Relaxed structures: Nb2AlC

In Nb2AlC, one Nb atom in 16 was replaced by Ge, La or Lu. All runs used one cell of 32 atoms, in which the atoms and the lattice relaxed.

Ge substituting for Nb in Nb2AlC (P63/mmc), 1 in 16, relaxed in r2SCAN:
{"group": "P3m1", "cell": {"a": 6.191, "c": 14.099}, "sites": [["Al", "1a", 0, 0, 0.2483], ["Al", "1c", "2/3", "1/3", 0.7481], ["Al", "3d", 0.005, 0.5025, 0.248], ["Al", "3d", 0.1789, 0.3578, 0.7557], ["C", "1b", "1/3", "2/3", 0.0002], ["C", "1b", "1/3", "2/3", 0.4973], ["C", "3d", 0.3324, 0.1662, 0.0003], ["C", "3d", 0.3361, 0.168, 0.4952], ["Ge", "1a", 0, 0, 0.6338], ["Nb", "1a", 0, 0, 0.9086], ["Nb", "1c", "2/3", "1/3", 0.0899], ["Nb", "1c", "2/3", "1/3", 0.4019], ["Nb", "3d", 0.1655, 0.3311, 0.4088], ["Nb", "3d", 0.1664, 0.3328, 0.0883], ["Nb", "3d", 0.5011, 0.0022, 0.9125], ["Nb", "3d", 0.5038, 0.0077, 0.5818]]}

Ge substituting for Nb in Nb2AlC (P63/mmc), 1 in 16, relaxed in PBEsol:
{"group": "P3m1", "cell": {"a": 6.163, "c": 13.955}, "sites": [["Al", "1a", 0, 0, 0.249], ["Al", "1c", "2/3", "1/3", 0.7478], ["Al", "3d", 0.0023, 0.5012, 0.2489], ["Al", "3d", 0.1717, 0.3433, 0.754], ["C", "1b", "1/3", "2/3", 0], ["C", "1b", "1/3", "2/3", 0.4983], ["C", "3d", 0.3328, 0.1664, 0.0003], ["C", "3d", 0.3329, 0.1664, 0.4982], ["Ge", "1a", 0, 0, 0.6105], ["Nb", "1a", 0, 0, 0.9101], ["Nb", "1c", "2/3", "1/3", 0.0895], ["Nb", "1c", "2/3", "1/3", 0.4057], ["Nb", "3d", 0.1659, 0.3317, 0.4101], ["Nb", "3d", 0.1666, 0.3332, 0.0885], ["Nb", "3d", 0.5008, 0.0017, 0.9124], ["Nb", "3d", 0.5029, 0.0057, 0.5839]]}

Ge substituting for Nb in Nb2AlC (P63/mmc), 1 in 16, relaxed in HSE06:
{"group": "P3m1", "cell": {"a": 6.165, "c": 14.006}, "sites": [["Al", "1a", 0, 0, 0.2487], ["Al", "1c", "2/3", "1/3", 0.7476], ["Al", "3d", 0.004, 0.502, 0.2485], ["Al", "3d", 0.174, 0.348, 0.7552], ["C", "1b", "1/3", "2/3", 0.0001], ["C", "1b", "1/3", "2/3", 0.4978], ["C", "3d", 0.3329, 0.1664, 0.0005], ["C", "3d", 0.3347, 0.1673, 0.497], ["Ge", "1a", 0, 0, 0.6189], ["Nb", "1a", 0, 0, 0.91], ["Nb", "1c", "2/3", "1/3", 0.0896], ["Nb", "1c", "2/3", "1/3", 0.4034], ["Nb", "3d", 0.1657, 0.3314, 0.4098], ["Nb", "3d", 0.1664, 0.3329, 0.0882], ["Nb", "3d", 0.501, 0.002, 0.9129], ["Nb", "3d", 0.5035, 0.007, 0.5826]]}

La substituting for Nb in Nb2AlC (P63/mmc), 1 in 16, relaxed in r2SCAN:
{"group": "P3m1", "cell": {"a": 6.287, "c": 14.129}, "sites": [["Al", "1a", 0, 0, 0.2481], ["Al", "1c", "2/3", "1/3", 0.7468], ["Al", "3d", 0.0062, 0.5031, 0.2476], ["Al", "3d", 0.1852, 0.3703, 0.7615], ["C", "1b", "1/3", "2/3", 0.0028], ["C", "1b", "1/3", "2/3", 0.4954], ["C", "3d", 0.3313, 0.1657, 0.0028], ["C", "3d", 0.3445, 0.1722, 0.4908], ["La", "1a", 0, 0, 0.6091], ["Nb", "1a", 0, 0, 0.911], ["Nb", "1c", "2/3", "1/3", 0.0921], ["Nb", "1c", "2/3", "1/3", 0.4009], ["Nb", "3d", 0.1661, 0.3323, 0.0899], ["Nb", "3d", 0.1666, 0.3332, 0.4069], ["Nb", "3d", 0.5016, 0.0031, 0.9178], ["Nb", "3d", 0.5024, 0.0048, 0.5806]]}

La substituting for Nb in Nb2AlC (P63/mmc), 1 in 16, relaxed in PBEsol:
{"group": "P3m1", "cell": {"a": 6.252, "c": 14.037}, "sites": [["Al", "1a", 0, 0, 0.2479], ["Al", "1c", "2/3", "1/3", 0.7469], ["Al", "3d", 0.0049, 0.5025, 0.2475], ["Al", "3d", 0.184, 0.368, 0.7614], ["C", "1b", "1/3", "2/3", 0.0029], ["C", "1b", "1/3", "2/3", 0.4954], ["C", "3d", 0.3312, 0.1656, 0.0028], ["C", "3d", 0.3435, 0.1717, 0.4911], ["La", "1a", 0, 0, 0.6082], ["Nb", "1a", 0, 0, 0.9122], ["Nb", "1c", "2/3", "1/3", 0.0911], ["Nb", "1c", "2/3", "1/3", 0.4017], ["Nb", "3d", 0.1662, 0.3325, 0.0895], ["Nb", "3d", 0.1666, 0.3333, 0.4072], ["Nb", "3d", 0.5014, 0.0028, 0.918], ["Nb", "3d", 0.5021, 0.0041, 0.5804]]}

La substituting for Nb in Nb2AlC (P63/mmc), 1 in 16, relaxed in HSE06:
{"group": "P3m1", "cell": {"a": 6.261, "c": 14.062}, "sites": [["Al", "1a", 0, 0, 0.2479], ["Al", "1c", "2/3", "1/3", 0.7468], ["Al", "3d", 0.0055, 0.5027, 0.2475], ["Al", "3d", 0.1839, 0.3678, 0.7617], ["C", "1b", "1/3", "2/3", 0.0027], ["C", "1b", "1/3", "2/3", 0.4956], ["C", "3d", 0.3315, 0.1658, 0.0029], ["C", "3d", 0.3446, 0.1723, 0.491], ["La", "1a", 0, 0, 0.6082], ["Nb", "1a", 0, 0, 0.912], ["Nb", "1c", "2/3", "1/3", 0.0915], ["Nb", "1c", "2/3", "1/3", 0.401], ["Nb", "3d", 0.1661, 0.3322, 0.0893], ["Nb", "3d", 0.1666, 0.3332, 0.4074], ["Nb", "3d", 0.5016, 0.0031, 0.9182], ["Nb", "3d", 0.5026, 0.0053, 0.5801]]}

Lu substituting for Nb in Nb2AlC (P63/mmc), 1 in 16, relaxed in r2SCAN:
{"group": "P3m1", "cell": {"a": 6.239, "c": 14.025}, "sites": [["Al", "1a", 0, 0, 0.2493], ["Al", "1c", "2/3", "1/3", 0.7484], ["Al", "3d", 0.0035, 0.5017, 0.249], ["Al", "3d", 0.1743, 0.3485, 0.7544], ["C", "1b", "1/3", "2/3", 0.001], ["C", "1b", "1/3", "2/3", 0.4985], ["C", "3d", 0.3326, 0.1663, 0.0011], ["C", "3d", 0.339, 0.1695, 0.4968], ["Lu", "1a", 0, 0, 0.5972], ["Nb", "1a", 0, 0, 0.9101], ["Nb", "1c", "2/3", "1/3", 0.0907], ["Nb", "1c", "2/3", "1/3", 0.4062], ["Nb", "3d", 0.1664, 0.3328, 0.4095], ["Nb", "3d", 0.1665, 0.3329, 0.0895], ["Nb", "3d", 0.5008, 0.0015, 0.9136], ["Nb", "3d", 0.5015, 0.0031, 0.5857]]}

Lu substituting for Nb in Nb2AlC (P63/mmc), 1 in 16, relaxed in PBEsol:
{"group": "P3m1", "cell": {"a": 6.208, "c": 13.933}, "sites": [["Al", "1a", 0, 0, 0.2491], ["Al", "1c", "2/3", "1/3", 0.7486], ["Al", "3d", 0.0027, 0.5013, 0.2489], ["Al", "3d", 0.1737, 0.3474, 0.7544], ["C", "1b", "1/3", "2/3", 0.001], ["C", "1b", "1/3", "2/3", 0.4985], ["C", "3d", 0.3325, 0.1662, 0.0011], ["C", "3d", 0.3384, 0.1692, 0.4969], ["Lu", "1a", 0, 0, 0.5967], ["Nb", "1a", 0, 0, 0.9109], ["Nb", "1c", "2/3", "1/3", 0.09], ["Nb", "1c", "2/3", "1/3", 0.4069], ["Nb", "3d", 0.1665, 0.3329, 0.4098], ["Nb", "3d", 0.1665, 0.333, 0.0891], ["Nb", "3d", 0.5007, 0.0013, 0.9139], ["Nb", "3d", 0.5014, 0.0027, 0.5854]]}

Lu substituting for Nb in Nb2AlC (P63/mmc), 1 in 16, relaxed in HSE06:
{"group": "P3m1", "cell": {"a": 6.216, "c": 13.966}, "sites": [["Al", "1a", 0, 0, 0.2491], ["Al", "1c", "2/3", "1/3", 0.7483], ["Al", "3d", 0.0035, 0.5018, 0.2488], ["Al", "3d", 0.1743, 0.3486, 0.7552], ["C", "1b", "1/3", "2/3", 0.0011], ["C", "1b", "1/3", "2/3", 0.4983], ["C", "3d", 0.3326, 0.1663, 0.0012], ["C", "3d", 0.3396, 0.1698, 0.4964], ["Lu", "1a", 0, 0, 0.5978], ["Nb", "1a", 0, 0, 0.9108], ["Nb", "1c", "2/3", "1/3", 0.0903], ["Nb", "1c", "2/3", "1/3", 0.4059], ["Nb", "3d", 0.1664, 0.3328, 0.4098], ["Nb", "3d", 0.1664, 0.3328, 0.089], ["Nb", "3d", 0.5008, 0.0016, 0.9144], ["Nb", "3d", 0.5019, 0.0038, 0.5847]]}
